Crystal record: GaYN2 (Cm)

GaYN2 was modelled from GaAlN2 (Cm; itself made from AlN by substitution) by replacing Al by Y.

Method
The geometry is from PBE (VASP, 520 eV cutoff) under symmetry constraints. Single-point runs followed with the hybrid HSE06@PBE (GPAW) and r2SCAN (GPAW). Values from the machine-learned potential PET-OMAD-S follow a separate relaxation.

Computing times, on virtual CPUs of a shared server
Method | k-points | One run
PBE (VASP) | 8×8×4 | not given
r2SCAN (GPAW) | 8×8×4 | 41 min on 8 CPUs
HSE06@PBE (GPAW) | 4×4×2 | 8.1 min on 6 CPUs
PET-OMAD-S | n/a | under 1 s on 1 CPU
One run is the wall time to compute the 12-atom cell from scratch, at fixed geometry with those k-points, plus any analysis of its bands, orbitals and charges, which differs between methods.

Structure
The crystal is monoclinic (Cm). Its primitive cell in fractional coordinates:
a, b, c = 3.544, 6.38, 8.198 Å; α, β, γ = 97.62°, 90°, 106.12°
N 0.1682 0.3364 0.2073
N 0.4403 0.8806 0.2711
N 0.477 0.9539 0.8579
N 0.7407 0.4814 0.8909
N 0.7994 0.5987 0.4886
N 0.0826 0.1653 0.5812
Y 0.299 0.598 0.0518
Y 0.5761 0.1523 0.1144
Y 0.89 0.78 0.7439
Ga 0.2163 0.4326 0.441
Ga 0.6069 0.2139 0.7213
Ga 0.9435 0.887 0.3907

Y has 4 N at 2.18 to 2.33 Å; Ga has 4 N at 1.92 to 2.15 Å.

Properties
Property | Method and value
Band gap (eV) | PBE gives 1.17, HSE06@PBE gives 2.26, r2SCAN gives 1.55
Formation energy (eV/atom) | PBE gives −0.845, PET-OMAD-S gives −0.975
Volume per atom (Å³) | PBE gives 14.70, PET-OMAD-S gives 14.10
Bulk modulus (GPa) | PET-OMAD-S gives 135
Harmonic-mean electron mass (m_e) | PBE gives 0.214

In PBE the gap is indirect; the valence edge is mainly N p. Local-orbital LDA in the program SIESTA disagrees on the formation energy, giving −1.363 eV/atom.

Stability
At 0 K, PET-OMAD-S finds no imaginary vibration in a supercell of 48 atoms.